Relaxed structures: Ba2ZrCrO6

In Ba2ZrCrO6, one Cr atom in 4 was replaced by Nb, Mo or In. All runs used one cell of 40 atoms, in which the atoms and the lattice relaxed.

Ba2ZrCrO6 (Fm-3m), spin-polarized, relaxed in r2SCAN:
{"group": "Fm-3m", "cell": {"a": 8.102}, "sites": [["Ba", "8c", 0.25, 0.25, 0.25], ["Cr", "4a", 0, 0, 0], ["O", "24e", 0, 0, 0.2404], ["Zr", "4b", 0, 0, 0.5]]}

Ba2ZrCrO6 (Fm-3m), spin-polarized, relaxed in PBEsol:
{"group": "Fm-3m", "cell": {"a": 8.041}, "sites": [["Ba", "8c", 0.25, 0.25, 0.25], ["Cr", "4a", 0, 0, 0], ["O", "24e", 0, 0, 0.2398], ["Zr", "4b", 0, 0, 0.5]]}

Ba2ZrCrO6 (Fm-3m), spin-polarized, relaxed in r2SCAN+rVV10:
{"group": "Fm-3m", "cell": {"a": 8.077}, "sites": [["Ba", "8c", 0.25, 0.25, 0.25], ["Cr", "4a", 0, 0, 0], ["O", "24e", 0, 0, 0.2402], ["Zr", "4b", 0, 0, 0.5]]}

Nb substituting for Cr in Ba2ZrCrO6 (Fm-3m), 1 in 4, spin-polarized, relaxed in r2SCAN:
{"group": "Pm-3m", "cell": {"a": 8.168}, "sites": [["Ba", "8g", 0.2542, 0.2542, 0.2542], ["Cr", "3c", 0, 0.5, 0.5], ["Nb", "1a", 0, 0, 0], ["O", "6e", 0, 0, 0.2423], ["O", "6f", 0.2417, 0.5, 0.5], ["O", "12h", 0, 0.2571, 0.5], ["Zr", "1b", 0.5, 0.5, 0.5], ["Zr", "3d", 0, 0, 0.5]]}

Nb substituting for Cr in Ba2ZrCrO6 (Fm-3m), 1 in 4, spin-polarized, relaxed in PBEsol:
{"group": "Pm-3m", "cell": {"a": 8.108}, "sites": [["Ba", "8g", 0.2544, 0.2544, 0.2544], ["Cr", "3c", 0, 0.5, 0.5], ["Nb", "1a", 0, 0, 0], ["O", "6e", 0, 0, 0.2429], ["O", "6f", 0.2413, 0.5, 0.5], ["O", "12h", 0, 0.2581, 0.5], ["Zr", "1b", 0.5, 0.5, 0.5], ["Zr", "3d", 0, 0, 0.5]]}

Nb substituting for Cr in Ba2ZrCrO6 (Fm-3m), 1 in 4, spin-polarized, relaxed in r2SCAN+rVV10:
{"group": "Pm-3m", "cell": {"a": 8.143}, "sites": [["Ba", "8g", 0.2541, 0.2541, 0.2541], ["Cr", "3c", 0, 0.5, 0.5], ["Nb", "1a", 0, 0, 0], ["O", "6e", 0, 0, 0.2425], ["O", "6f", 0.2416, 0.5, 0.5], ["O", "12h", 0, 0.2573, 0.5], ["Zr", "1b", 0.5, 0.5, 0.5], ["Zr", "3d", 0, 0, 0.5]]}

Mo substituting for Cr in Ba2ZrCrO6 (Fm-3m), 1 in 4, spin-polarized, relaxed in r2SCAN:
{"group": "Pm-3m", "cell": {"a": 8.166}, "sites": [["Ba", "8g", 0.2564, 0.2564, 0.2564], ["Cr", "3c", 0, 0.5, 0.5], ["Mo", "1a", 0, 0, 0], ["O", "6e", 0, 0, 0.2351], ["O", "6f", 0.243, 0.5, 0.5], ["O", "12h", 0, 0.2545, 0.5], ["Zr", "1b", 0.5, 0.5, 0.5], ["Zr", "3d", 0, 0, 0.5]]}

Mo substituting for Cr in Ba2ZrCrO6 (Fm-3m), 1 in 4, spin-polarized, relaxed in PBEsol:
{"group": "Pm-3m", "cell": {"a": 8.1}, "sites": [["Ba", "8g", 0.2561, 0.2561, 0.2561], ["Cr", "3c", 0, 0.5, 0.5], ["Mo", "1a", 0, 0, 0], ["O", "6e", 0, 0, 0.2371], ["O", "6f", 0.2422, 0.5, 0.5], ["O", "12h", 0, 0.2562, 0.5], ["Zr", "1b", 0.5, 0.5, 0.5], ["Zr", "3d", 0, 0, 0.5]]}

Mo substituting for Cr in Ba2ZrCrO6 (Fm-3m), 1 in 4, spin-polarized, relaxed in r2SCAN+rVV10:
{"group": "Pm-3m", "cell": {"a": 8.141}, "sites": [["Ba", "8g", 0.2563, 0.2563, 0.2563], ["Cr", "3c", 0, 0.5, 0.5], ["Mo", "1a", 0, 0, 0], ["O", "6e", 0, 0, 0.2354], ["O", "6f", 0.2428, 0.5, 0.5], ["O", "12h", 0, 0.2548, 0.5], ["Zr", "1b", 0.5, 0.5, 0.5], ["Zr", "3d", 0, 0, 0.5]]}

In substituting for Cr in Ba2ZrCrO6 (Fm-3m), 1 in 4, spin-polarized, relaxed in r2SCAN:
{"group": "Pm-3m", "cell": {"a": 8.184}, "sites": [["Ba", "8g", 0.2522, 0.2522, 0.2522], ["Cr", "3c", 0, 0.5, 0.5], ["In", "1a", 0, 0, 0], ["O", "6e", 0, 0, 0.2573], ["O", "6f", 0.2421, 0.5, 0.5], ["O", "12h", 0, 0.2652, 0.5], ["Zr", "1b", 0.5, 0.5, 0.5], ["Zr", "3d", 0, 0, 0.5]]}

In substituting for Cr in Ba2ZrCrO6 (Fm-3m), 1 in 4, spin-polarized, relaxed in PBEsol:
{"group": "Pm-3m", "cell": {"a": 8.13}, "sites": [["Ba", "8g", 0.2512, 0.2512, 0.2512], ["Cr", "3c", 0, 0.5, 0.5], ["In", "1a", 0, 0, 0], ["O", "6e", 0, 0, 0.257], ["O", "6f", 0.2409, 0.5, 0.5], ["O", "12h", 0, 0.2646, 0.5], ["Zr", "1b", 0.5, 0.5, 0.5], ["Zr", "3d", 0, 0, 0.5]]}

In substituting for Cr in Ba2ZrCrO6 (Fm-3m), 1 in 4, spin-polarized, relaxed in r2SCAN+rVV10:
{"group": "Pm-3m", "cell": {"a": 8.159}, "sites": [["Ba", "8g", 0.252, 0.252, 0.252], ["Cr", "3c", 0, 0.5, 0.5], ["In", "1a", 0, 0, 0], ["O", "6e", 0, 0, 0.2571], ["O", "6f", 0.2419, 0.5, 0.5], ["O", "12h", 0, 0.2651, 0.5], ["Zr", "1b", 0.5, 0.5, 0.5], ["Zr", "3d", 0, 0, 0.5]]}
